CuGeSe2 (R-3m)

This crystal was built from SnGeTe2 (R-3m; itself made from GeTe by substitution) by replacing Te by Se, then replacing Sn by Cu.

How was it computed?
VASP relaxed the cell in r2SCAN, with PBE PAW potentials (Cu, Ge_d, Se), a 500 eV cutoff, Gaussian smearing of 0.1 eV. A copy was also relaxed with PBEsol (Quantum ESPRESSO) and the machine-learned potential PET-OMAD-S.

Computing times, on virtual CPUs of a shared Intel Xeon server
Method | k-points | One run
r2SCAN (VASP) | 11×11×11 | not given
PBEsol (Quantum ESPRESSO) | 11×11×11 | 5.9 min on 16 CPUs
HSE06 (VASP) | 6×6×6 | not given
PET-OMAD-S | n/a | under 1 s on 1 CPU
One run is the wall time to compute the 8-atom cell from scratch, at fixed geometry with those k-points, plus any analysis of its bands, orbitals and charges, which differs between methods.

A machine-learned potential finds that this structure, once disturbed, distorts and gains at least 35 meV per atom. The density of states is a broadened average over interpolated bands, and can be 20% or more from the value at the Fermi level itself.

Where are the atoms?
data_CuGeSe2
_symmetry_space_group_name_H-M 'R-3m'
_symmetry_Int_Tables_number 166
_cell_length_a 3.771
_cell_length_b 3.771
_cell_length_c 36.954
_cell_angle_alpha 90
_cell_angle_beta 90
_cell_angle_gamma 120
loop_
_atom_site_label
_atom_site_fract_x
_atom_site_fract_y
_atom_site_fract_z
Ge1 0 0 0.1208
Cu1 0 0 0.3695
Se1 0 0 0.5
Se2 0 0 0.2547
Se3 0 0 0

What is known of its stability?
At 0 K, PET-OMAD-S finds it unstable, with imaginary vibration at the zone centre (down to 38i cm⁻¹).

What does the calculation predict?
Formation energy (eV/atom): r2SCAN gives −0.113, PBEsol gives −0.140, PET-OMAD-S gives −0.149
Volume per atom (Å³): r2SCAN gives 18.96, PBEsol gives 18.36, PET-OMAD-S gives 18.37
Bulk modulus (GPa): PET-OMAD-S gives 80
Density of states at E_F (states/eV per atom): r2SCAN gives 0.54, PBEsol gives 0.54

It has no band gap in r2SCAN, and the states at the Fermi level are mainly Se p and Cu d.